Relaxed structures: ScAuGa

Films of ScAuGa with (11-20) faces were cut to different thicknesses. Each has the bulk's composition, and bare surfaces. The in-plane lattice was held at the bulk's, and all atoms relaxed.

ScAuGa (P63mc), relaxed in PBE (VASP):
{"group": "P6_3mc", "cell": {"a": 4.45, "c": 6.519}, "sites": [["Au", "2b", "1/3", "2/3", 0.7284], ["Ga", "2b", "1/3", "2/3", 0.2693], ["Sc", "2a", 0, 0, 0.0015]]}

The (11-20) surface of ScAuGa (P63mc), 4.4 Å film, relaxed in PBE (VASP):
12
Lattice="6.518 0 0 0 7.7089 0 0 0 15.221" pbc="T T F"
Ga 4.891 1.406 6.248
Ga 1.632 6.302 6.248
Au 1.631 1.364 6.435
Au 4.89 6.345 6.435
Sc 0.002 3.854 6.89
Sc 3.261 3.854 6.89
Sc 0.002 0 8.331
Sc 3.261 0 8.331
Au 4.89 2.49 8.786
Au 1.631 5.219 8.786
Ga 1.632 2.448 8.973
Ga 4.891 5.261 8.973

The (11-20) surface of ScAuGa (P63mc), 8.9 Å film, relaxed in PBE (VASP):
24
Lattice="6.518 0 0 0 7.7089 0 0 0 19.6629" pbc="T T F"
Ga 5.164 1.429 6.227
Ga 1.905 6.28 6.227
Au 1.499 1.172 6.516
Au 4.758 6.537 6.516
Sc 3.224 3.673 6.677
Sc 6.483 4.036 6.677
Sc 3.241 0.085 8.612
Sc 6.5 7.624 8.612
Ga 1.39 2.618 8.719
Ga 4.649 5.091 8.719
Au 5.045 2.509 8.761
Au 1.787 5.199 8.761
Ga 4.649 1.236 10.944
Au 1.787 1.345 10.902
Au 5.045 6.364 10.902
Ga 1.39 6.472 10.944
Sc 6.5 3.77 11.051
Sc 3.241 3.939 11.051
Sc 6.483 0.181 12.986
Sc 3.224 7.528 12.986
Au 4.758 2.683 13.147
Au 1.499 5.026 13.147
Ga 1.905 2.426 13.436
Ga 5.164 5.283 13.436
